Relaxed structures: Pb2CdS2Se

In Pb2CdS2Se, every Pb atom was replaced by Zn or Sn. Each began in the structure of Pb2CdS2Se, and the atoms and the lattice relaxed within its symmetry.

Pb2CdS2Se (P3m1), relaxed in LDA (VASP):
{"group": "P3m1", "cell": {"a": 4.078, "c": 9.941}, "sites": [["Cd", "1b", "1/3", "2/3", 0.6763], ["Pb", "1a", 0, 0, 0.991], ["Pb", "1c", "2/3", "1/3", 0.335], ["S", "1b", "1/3", "2/3", 0.1614], ["S", "1c", "2/3", "1/3", 0.8138], ["Se", "1a", 0, 0, 0.5223]]}

Pb2CdS2Se (P3m1), relaxed in N12 (VASP):
{"group": "P3m1", "cell": {"a": 4.125, "c": 10.104}, "sites": [["Cd", "1b", "1/3", "2/3", 0.6787], ["Pb", "1a", 0, 0, 0.9932], ["Pb", "1c", "2/3", "1/3", 0.3367], ["S", "1b", "1/3", "2/3", 0.1592], ["S", "1c", "2/3", "1/3", 0.8126], ["Se", "1a", 0, 0, 0.5196]]}

Pb2CdS2Se (P3m1), relaxed in r2SCAN+SOC (our DFT code):
{"group": "P3m1", "cell": {"a": 4.141, "c": 10.219}, "sites": [["Cd", "1b", "1/3", "2/3", 0.6815], ["Pb", "1a", 0, 0, 0.9957], ["Pb", "1c", "2/3", "1/3", 0.339], ["S", "1b", "1/3", "2/3", 0.1573], ["S", "1c", "2/3", "1/3", 0.8094], ["Se", "1a", 0, 0, 0.5172]]}

Pb2CdS2Se (P3m1), relaxed in HSE06 (our DFT code):
{"group": "P3m1", "cell": {"a": 4.15, "c": 10.163}, "sites": [["Cd", "1b", "1/3", "2/3", 0.6768], ["Pb", "1a", 0, 0, 0.9924], ["Pb", "1c", "2/3", "1/3", 0.3358], ["S", "1b", "1/3", "2/3", 0.1608], ["S", "1c", "2/3", "1/3", 0.8142], ["Se", "1a", 0, 0, 0.5199]]}

Pb2CdS2Se (P3m1), relaxed in HSE12 (our DFT code):
{"group": "P3m1", "cell": {"a": 4.145, "c": 10.155}, "sites": [["Cd", "1b", "1/3", "2/3", 0.6771], ["Pb", "1a", 0, 0, 0.9926], ["Pb", "1c", "2/3", "1/3", 0.3361], ["S", "1b", "1/3", "2/3", 0.1606], ["S", "1c", "2/3", "1/3", 0.8139], ["Se", "1a", 0, 0, 0.5197]]}

Pb2CdS2Se (P3m1), relaxed in rev-vdW-DF2 (CP2K):
{"group": "P3m1", "cell": {"a": 4.191, "c": 10.234}, "sites": [["Cd", "1b", "1/3", "2/3", 0.6765], ["Pb", "1a", 0, 0, 0.9924], ["Pb", "1c", "2/3", "1/3", 0.3356], ["S", "1b", "1/3", "2/3", 0.161], ["S", "1c", "2/3", "1/3", 0.8135], ["Se", "1a", 0, 0, 0.521]]}

Zn2CdS2Se (P3m1), unstable to distortion according to a learned potential, relaxed in r2SCAN (our DFT code):
{"group": "P3m1", "cell": {"a": 3.719, "c": 9.207}, "sites": [["Cd", "1b", "1/3", "2/3", 0.6758], ["S", "1b", "1/3", "2/3", 0.1627], ["S", "1c", "2/3", "1/3", 0.8555], ["Se", "1a", 0, 0, 0.4823], ["Zn", "1a", 0, 0, 0.0063], ["Zn", "1c", "2/3", "1/3", 0.3174]]}

Zn2CdS2Se (P3m1), unstable to distortion according to a learned potential, relaxed in PBEsol (our DFT code):
{"group": "P3m1", "cell": {"a": 3.677, "c": 9.158}, "sites": [["Cd", "1b", "1/3", "2/3", 0.6768], ["S", "1b", "1/3", "2/3", 0.1632], ["S", "1c", "2/3", "1/3", 0.8569], ["Se", "1a", 0, 0, 0.4826], ["Zn", "1a", 0, 0, 0.0057], ["Zn", "1c", "2/3", "1/3", 0.3148]]}

Zn2CdS2Se (P3m1), unstable to distortion according to a learned potential, relaxed in LDA (VASP):
{"group": "P3m1", "cell": {"a": 3.645, "c": 9.094}, "sites": [["Cd", "1b", "1/3", "2/3", 0.6769], ["S", "1b", "1/3", "2/3", 0.1633], ["S", "1c", "2/3", "1/3", 0.8574], ["Se", "1a", 0, 0, 0.4822], ["Zn", "1a", 0, 0, 0.0058], ["Zn", "1c", "2/3", "1/3", 0.3144]]}

Zn2CdS2Se (P3m1), unstable to distortion according to a learned potential, relaxed in N12 (VASP):
{"group": "P3m1", "cell": {"a": 3.675, "c": 9.166}, "sites": [["Cd", "1b", "1/3", "2/3", 0.6755], ["S", "1b", "1/3", "2/3", 0.1657], ["S", "1c", "2/3", "1/3", 0.8602], ["Se", "1a", 0, 0, 0.4835], ["Zn", "1a", 0, 0, 0.0034], ["Zn", "1c", "2/3", "1/3", 0.3117]]}

Zn2CdS2Se (P3m1), unstable to distortion according to a learned potential, relaxed in r2SCAN+SOC (our DFT code):
{"group": "P3m1", "cell": {"a": 3.719, "c": 9.208}, "sites": [["Cd", "1b", "1/3", "2/3", 0.6759], ["S", "1b", "1/3", "2/3", 0.1627], ["S", "1c", "2/3", "1/3", 0.8555], ["Se", "1a", 0, 0, 0.4823], ["Zn", "1a", 0, 0, 0.0063], ["Zn", "1c", "2/3", "1/3", 0.3173]]}

Zn2CdS2Se (P3m1), unstable to distortion according to a learned potential, relaxed in HSE06 (our DFT code):
{"group": "P3m1", "cell": {"a": 3.73, "c": 9.207}, "sites": [["Cd", "1b", "1/3", "2/3", 0.6756], ["S", "1b", "1/3", "2/3", 0.1623], ["S", "1c", "2/3", "1/3", 0.8544], ["Se", "1a", 0, 0, 0.4827], ["Zn", "1a", 0, 0, 0.0064], ["Zn", "1c", "2/3", "1/3", 0.3186]]}

Zn2CdS2Se (P3m1), unstable to distortion according to a learned potential, relaxed in HSE12 (our DFT code):
{"group": "P3m1", "cell": {"a": 3.726, "c": 9.194}, "sites": [["Cd", "1b", "1/3", "2/3", 0.6756], ["S", "1b", "1/3", "2/3", 0.1622], ["S", "1c", "2/3", "1/3", 0.8541], ["Se", "1a", 0, 0, 0.4828], ["Zn", "1a", 0, 0, 0.0065], ["Zn", "1c", "2/3", "1/3", 0.3188]]}

Sn2CdS2Se (P3m1), relaxed in PBEsol (our DFT code):
{"group": "P3m1", "cell": {"a": 4.063, "c": 9.768}, "sites": [["Cd", "1b", "1/3", "2/3", 0.6785], ["S", "1b", "1/3", "2/3", 0.1602], ["S", "1c", "2/3", "1/3", 0.8201], ["Se", "1a", 0, 0, 0.5141], ["Sn", "1a", 0, 0, 0.9951], ["Sn", "1c", "2/3", "1/3", 0.3319]]}

Sn2CdS2Se (P3m1), relaxed in LDA (VASP):
{"group": "P3m1", "cell": {"a": 4.035, "c": 9.669}, "sites": [["Cd", "1b", "1/3", "2/3", 0.6779], ["S", "1b", "1/3", "2/3", 0.1606], ["S", "1c", "2/3", "1/3", 0.8206], ["Se", "1a", 0, 0, 0.5148], ["Sn", "1a", 0, 0, 0.9946], ["Sn", "1c", "2/3", "1/3", 0.3314]]}

Sn2CdS2Se (P3m1), relaxed in N12 (VASP):
{"group": "P3m1", "cell": {"a": 4.063, "c": 10.077}, "sites": [["Cd", "1b", "1/3", "2/3", 0.693], ["S", "1b", "1/3", "2/3", 0.1495], ["S", "1c", "2/3", "1/3", 0.8073], ["Se", "1a", 0, 0, 0.5039], ["Sn", "1a", 0, 0, 0.0043], ["Sn", "1c", "2/3", "1/3", 0.3419]]}

Sn2CdS2Se (P3m1), relaxed in HSE06 (our DFT code):
{"group": "P3m1", "cell": {"a": 4.093, "c": 10.069}, "sites": [["Cd", "1b", "1/3", "2/3", 0.689], ["S", "1b", "1/3", "2/3", 0.1527], ["S", "1c", "2/3", "1/3", 0.8109], ["Se", "1a", 0, 0, 0.506], ["Sn", "1a", 0, 0, 0.0019], ["Sn", "1c", "2/3", "1/3", 0.3395]]}

Sn2CdS2Se (P3m1), relaxed in HSE12 (our DFT code):
{"group": "P3m1", "cell": {"a": 4.087, "c": 10.197}, "sites": [["Cd", "1b", "1/3", "2/3", 0.6947], ["S", "1b", "1/3", "2/3", 0.1489], ["S", "1c", "2/3", "1/3", 0.8058], ["Se", "1a", 0, 0, 0.5024], ["Sn", "1a", 0, 0, 0.0051], ["Sn", "1c", "2/3", "1/3", 0.3431]]}

Sn2CdS2Se (P3m1), relaxed in rev-vdW-DF2 (CP2K):
{"group": "P3m1", "cell": {"a": 4.147, "c": 10.057}, "sites": [["Cd", "1b", "1/3", "2/3", 0.6799], ["S", "1b", "1/3", "2/3", 0.1587], ["S", "1c", "2/3", "1/3", 0.8167], ["Se", "1a", 0, 0, 0.5134], ["Sn", "1a", 0, 0, 0.9965], ["Sn", "1c", "2/3", "1/3", 0.3348]]}

Sn2CdS2Se (P3m1), held on the lattice of Pb2CdS2Se, relaxed in r2SCAN (our DFT code):
{"group": "P3m1", "cell": {"a": 4.15, "c": 10.183}, "sites": [["Cd", "1b", "1/3", "2/3", 0.695], ["S", "1b", "1/3", "2/3", 0.1482], ["S", "1c", "2/3", "1/3", 0.8049], ["Se", "1a", 0, 0, 0.5022], ["Sn", "1a", 0, 0, 0.0059], ["Sn", "1c", "2/3", "1/3", 0.3439]]}

Sn2CdS2Se (P3m1), held on the lattice of Pb2CdS2Se, relaxed in PBEsol (our DFT code):
{"group": "P3m1", "cell": {"a": 4.109, "c": 10.033}, "sites": [["Cd", "1b", "1/3", "2/3", 0.685], ["S", "1b", "1/3", "2/3", 0.1553], ["S", "1c", "2/3", "1/3", 0.8136], ["Se", "1a", 0, 0, 0.5095], ["Sn", "1a", 0, 0, 0.9995], ["Sn", "1c", "2/3", "1/3", 0.337]]}

Sn2CdS2Se (P3m1), held on the lattice of Pb2CdS2Se, relaxed in LDA (VASP):
{"group": "P3m1", "cell": {"a": 4.079, "c": 9.94}, "sites": [["Cd", "1b", "1/3", "2/3", 0.6805], ["S", "1b", "1/3", "2/3", 0.1585], ["S", "1c", "2/3", "1/3", 0.8175], ["Se", "1a", 0, 0, 0.5129], ["Sn", "1a", 0, 0, 0.9965], ["Sn", "1c", "2/3", "1/3", 0.3342]]}

Sn2CdS2Se (P3m1), held on the lattice of Pb2CdS2Se, relaxed in N12 (VASP):
{"group": "P3m1", "cell": {"a": 4.125, "c": 10.101}, "sites": [["Cd", "1b", "1/3", "2/3", 0.6982], ["S", "1b", "1/3", "2/3", 0.1463], ["S", "1c", "2/3", "1/3", 0.8027], ["Se", "1a", 0, 0, 0.5007], ["Sn", "1a", 0, 0, 0.0072], ["Sn", "1c", "2/3", "1/3", 0.3449]]}

Sn2CdS2Se (P3m1), held on the lattice of Pb2CdS2Se, relaxed in r2SCAN+SOC (our DFT code):
{"group": "P3m1", "cell": {"a": 4.141, "c": 10.22}, "sites": [["Cd", "1b", "1/3", "2/3", 0.6961], ["S", "1b", "1/3", "2/3", 0.1475], ["S", "1c", "2/3", "1/3", 0.8039], ["Se", "1a", 0, 0, 0.5016], ["Sn", "1a", 0, 0, 0.0064], ["Sn", "1c", "2/3", "1/3", 0.3445]]}

Sn2CdS2Se (P3m1), held on the lattice of Pb2CdS2Se, relaxed in HSE06 (our DFT code):
{"group": "P3m1", "cell": {"a": 4.15, "c": 10.163}, "sites": [["Cd", "1b", "1/3", "2/3", 0.6968], ["S", "1b", "1/3", "2/3", 0.1476], ["S", "1c", "2/3", "1/3", 0.8042], ["Se", "1a", 0, 0, 0.501], ["Sn", "1a", 0, 0, 0.0064], ["Sn", "1c", "2/3", "1/3", 0.3439]]}

Sn2CdS2Se (P3m1), held on the lattice of Pb2CdS2Se, relaxed in HSE12 (our DFT code):
{"group": "P3m1", "cell": {"a": 4.145, "c": 10.156}, "sites": [["Cd", "1b", "1/3", "2/3", 0.6981], ["S", "1b", "1/3", "2/3", 0.1468], ["S", "1c", "2/3", "1/3", 0.8029], ["Se", "1a", 0, 0, 0.5005], ["Sn", "1a", 0, 0, 0.0069], ["Sn", "1c", "2/3", "1/3", 0.3448]]}

Sn2CdS2Se (P3m1), held on the lattice of Pb2CdS2Se, relaxed in rev-vdW-DF2 (CP2K):
{"group": "P3m1", "cell": {"a": 4.191, "c": 10.234}, "sites": [["Cd", "1b", "1/3", "2/3", 0.6872], ["S", "1b", "1/3", "2/3", 0.1531], ["S", "1c", "2/3", "1/3", 0.8096], ["Se", "1a", 0, 0, 0.5083], ["Sn", "1a", 0, 0, 0.0016], ["Sn", "1c", "2/3", "1/3", 0.3403]]}
